Crystal record: GaIn5P3As3 (P3m1)

This crystal was derived from GaAl5P3As3 (P3m1; itself made from AlAs by substitution) by replacing Al by In.

VASP relaxed the cell in r2SCAN, with PBE PAW potentials (P, Ga_d, As, In_d), a 520 eV cutoff, Gaussian smearing of 0.1 eV. That geometry also served for the hybrid HSEsol (VASP). A copy was also relaxed with PBEsol (VASP).

Computing times, on virtual CPUs of a shared Intel Xeon server
Method | k-points | One run
r2SCAN (VASP) | 7×7×1 | not given
PBEsol (VASP) | 7×7×1 | not given
rSCAN (GPAW) | 7×7×1 | 3.9 min on 8 CPUs
HSEsol (VASP) | 4×4×1 | not given
One run is the wall time to compute the 12-atom cell from scratch, at fixed geometry with those k-points, plus any analysis of its bands, orbitals and charges, which differs between methods.

The formation energy's elemental references include orthorhombic P.

The crystal is trigonal (P3m1). Its primitive cell in extended XYZ format, in Å:
12
Lattice="4.1848 0 0 -2.0924 3.6241 0 0 0 20.681" pbc="T T T"
In 2.092 1.208 3.479
In 0 2.416 6.889
In 2.092 1.208 10.303
In 0 2.416 13.715
In 2.092 1.208 17.319
P 2.092 1.208 6.037
P 0 2.416 9.451
P 2.092 1.208 12.866
Ga 0 2.416 0.054
As 0 2.416 2.517
As 0 2.416 16.355
As 2.092 1.208 19.972

At 0 K, the machine-learned potential PET-OMat-S finds no imaginary vibration in a supercell of 48 atoms.

Property | Method and value
Band gap (eV) | r2SCAN gives 0.37, HSEsol gives 0.65, PBEsol gives 0.00
Formation energy (eV/atom) | r2SCAN gives −0.368, PBEsol gives −0.197
Volume per atom (Å³) | r2SCAN gives 26.14, PBEsol gives 25.89
Bulk modulus (GPa) | PBEsol gives 62

In r2SCAN the valence edge is mainly As p; the conduction edge is mainly Ga s, As s and In s. The tight-binding model GFN1-xTB has no result, as it failed a test of convergence.